Computed properties of MgWPd6 (P4/mmm)

The starting structure is a calculated one from the Alexandria database (agm005769026).

Our DFT code relaxed the cell in r2SCAN, with our DFT code's soft PAW datasets, plane waves to 500 eV, Gaussian smearing of 0.1 eV. A copy was also relaxed with the hybrid HSE06 (our DFT code) and PBEsol (our DFT code).

Computing times, on virtual CPUs of a shared AMD EPYC server
Method | k-points | One run
r2SCAN (our DFT code) | 9×9×5 | 35 s on 1 CPU
PBEsol (our DFT code) | 9×9×5 | 34 s on 1 CPU
LAK (VASP) | 9×9×5 | not given
HSE06 (our DFT code) | 7×7×4 | 53 s on 4 CPUs
One run is the wall time to compute the 8-atom cell from scratch, at fixed geometry with those k-points, plus any analysis of its bands, orbitals and charges, which differs between methods.

The resistivity is only the part that phonons cause in a perfect, ordered crystal, by the Boltzmann equation with harmonic phonons and no thermal expansion. In tests, half of 74 compounds measured 1.1 to 2 times r2SCAN's value, or 1.2 to 2.1 times PBEsol's, in part from their defects. A quarter measured more, carbides often several times as much, and a few about a third less than was computed. Spin-orbit coupling is left out, and can matter with W: in tests with Ta, W, Re, Ir and Pt, leaving it out put the resistivity 4 to 36% low. The mean over directions is the inverse of the mean conductivity, and is near a polycrystal's value. HSE06 tends to make a metal's bands too wide and its moments too large, so a GGA is often nearer to measurement.

The crystal is tetragonal (P4/mmm). Its primitive cell in POSCAR format:
MgWPd6
1.0
3.9079 0 0
0 3.9079 0
0 0 7.8534
Mg Pd W
1 6 1
Direct
0 0 0
0.5 0.5 0
0.5 0.5 0.5
0 0.5 0.2605
0 0.5 0.7395
0.5 0 0.2605
0.5 0 0.7395
0 0 0.5

Property | r2SCAN | HSE06 | PBEsol
Formation energy (eV/atom) | −0.297 | −0.397 | −0.333
Volume per atom (Å³) | 14.99 | 14.94 | 14.73
Resistivity from phonons at 300 K (mean over directions), in μΩ cm | 38.6 | n/a | n/a
Bulk modulus (GPa) | n/a | n/a | 191

It has no band gap in r2SCAN, and the states at the Fermi level are mainly W d and Pd d. It has none in HSE06 either. The force field EAM disagrees on the bulk modulus, giving 132 GPa.

At 0 K, r2SCAN finds no imaginary vibration in a supercell of 144 atoms.